Monoclinic Tl3Al2GaSe4Te2 from first principles

This crystal was built from In3Ga3Se4Te2 (Cm; itself made from InSe by substitution) by replacing In by Tl, then replacing 66.7% of the Ga by Al in an ordered pattern.

Method
We optimised the atoms and lattice with plane-wave r2SCAN+D3(BJ) in our DFT code, keeping the symmetry. We then ran G0W0@HSE06 (VASP) on the result.

Computing times, on virtual CPUs of a shared Intel Xeon server
Method | k-points | One run
r2SCAN+D3(BJ) (our DFT code) | 7×7×7 | 5.1 min on 16 CPUs
r2SCAN+D3(BJ) (VASP) | 7×7×7 | not given
HSE06+D3(BJ) (our DFT code) | 4×4×4 | 6 min on 4 CPUs
PBEsol0 (our DFT code) | 4×4×4 | 9.8 min on 4 CPUs
G0W0@HSE06 (VASP) | 2×2×2 | not given
evGW@r2SCAN (VASP) | 2×2×2 | not given
One run is the wall time to compute the 12-atom cell from scratch, at fixed geometry with those k-points, plus any analysis of its bands, orbitals and charges, which differs between methods.

The G0W0@HSE06 gap is rough, as its basis and k-mesh aren't fully converged. Spin-orbit coupling is left out of the properties listed below, though the crystal holds Te and Tl.

Structure
The crystal is monoclinic, Cm (No. 8), with a = 17.074 Å, b = 4.036 Å, c = 12.549 Å, β = 123.9°. Its sites are Al 2a (0.5309, 0, 0.3921), 2a (0.3486, 0, 0.6637); Ga 2a (0.6558, 0, 0.3458); Se 2a (0.8289, 0, 0.5396), 2a (0.5742, 0, 0.6073), 2a (0.5033, 0, 0.8525), 2a (0.2136, 0, 0.9246); Tl 2a (0.8368, 0, 0.0279), 2a (0.9844, 0, 0.9873), 2a (0.2073, 0, 0.6982); Te 2a (0.1754, 0, 0.2222), 2a (0.9102, 0, 0.2964).

Properties
Property | Method and value
Band gap (eV) | r2SCAN+D3(BJ) gives 0.19, G0W0@HSE06 gives 0.75
Formation energy (eV/atom) | r2SCAN+D3(BJ) gives −0.443
Volume per atom (Å³) | r2SCAN+D3(BJ) gives 29.91

The r2SCAN+D3(BJ) gap is so narrow that the bands may be crossed or inverted. evGW@r2SCAN tends to overestimate gaps. The self-consistent evGW@r2SCAN in the program VASP gives a band gap of 0.62 eV. The machine-learned potential PET-OMAD-S+D3(BJ) disagrees on the formation energy, giving −0.267 eV/atom.

Stability
At 0 K, the machine-learned potential PET-OMAD-S+D3(BJ) finds no imaginary vibration in a supercell of 24 atoms. Its r2SCAN+D3(BJ) energy of mixing from Tl3Ga3Se4Te2 and Tl3Al3Se4Te2 in the Cm structure is −19 meV/atom.